Relaxed structures: Ag2CdSiS2Se2

In Ag2CdSiS2Se2, every Si atom was replaced by Ge or Sn. Each began in the structure of Ag2CdSiS2Se2, and the atoms and the lattice relaxed within its symmetry.

Ag2CdSiS2Se2 (Fmm2), relaxed in BEEF-vdW (VASP):
{"group": "Fmm2", "cell": {"a": 8.088, "b": 8.293, "c": 12.056}, "sites": [["Ag", "8b", 0.25, 0.25, 0.4998], ["Cd", "4a", 0, 0, 0.2376], ["S", "8d", 0.2147, 0, 0.6263], ["Se", "8c", 0, 0.2191, 0.8512], ["Si", "4a", 0, 0, 0.7321]]}

Ag2CdGeS2Se2 (Fmm2), relaxed in BEEF-vdW (VASP):
{"group": "Fmm2", "cell": {"a": 8.178, "b": 8.399, "c": 12.191}, "sites": [["Ag", "8b", 0.25, 0.25, 0.0003], ["Cd", "4a", 0, 0, 0.2351], ["Ge", "4a", 0, 0, 0.7344], ["S", "8d", 0.2229, 0, 0.622], ["Se", "8c", 0, 0.2282, 0.8551]]}

Ag2CdSnS2Se2 (Fmm2), relaxed in HSE06 (VASP):
{"group": "Fmm2", "cell": {"a": 8.221, "b": 8.419, "c": 12.23}, "sites": [["Ag", "8b", 0.25, 0.25, 0.4998], ["Cd", "4a", 0, 0, 0.233], ["S", "8d", 0.2363, 0, 0.6177], ["Se", "8c", 0, 0.2422, 0.8599], ["Sn", "4a", 0, 0, 0.7366]]}

Ag2CdSnS2Se2 (Fmm2), relaxed in BEEF-vdW (VASP):
{"group": "Fmm2", "cell": {"a": 8.354, "b": 8.571, "c": 12.432}, "sites": [["Ag", "8b", 0.25, 0.25, 0.0004], ["Cd", "4a", 0, 0, 0.2326], ["S", "8d", 0.2366, 0, 0.6167], ["Se", "8c", 0, 0.2431, 0.8606], ["Sn", "4a", 0, 0, 0.7365]]}

Ag2CdGeS2Se2 (Fmm2), held on the lattice of Ag2CdSiS2Se2, relaxed in HSE06 (VASP):
{"group": "Fmm2", "cell": {"a": 7.96, "b": 8.17, "c": 11.879}, "sites": [["Ag", "8b", 0.25, 0.25, 0.0001], ["Cd", "4a", 0, 0, 0.2343], ["Ge", "4a", 0, 0, 0.7352], ["S", "8d", 0.2234, 0, 0.6221], ["Se", "8c", 0, 0.2287, 0.8552]]}

Ag2CdGeS2Se2 (Fmm2), held on the lattice of Ag2CdSiS2Se2, relaxed in BEEF-vdW (VASP):
{"group": "Fmm2", "cell": {"a": 8.089, "b": 8.293, "c": 12.055}, "sites": [["Ag", "8b", 0.25, 0.25, 0.0004], ["Cd", "4a", 0, 0, 0.2341], ["Ge", "4a", 0, 0, 0.7349], ["S", "8d", 0.2234, 0, 0.6214], ["Se", "8c", 0, 0.2293, 0.8559]]}
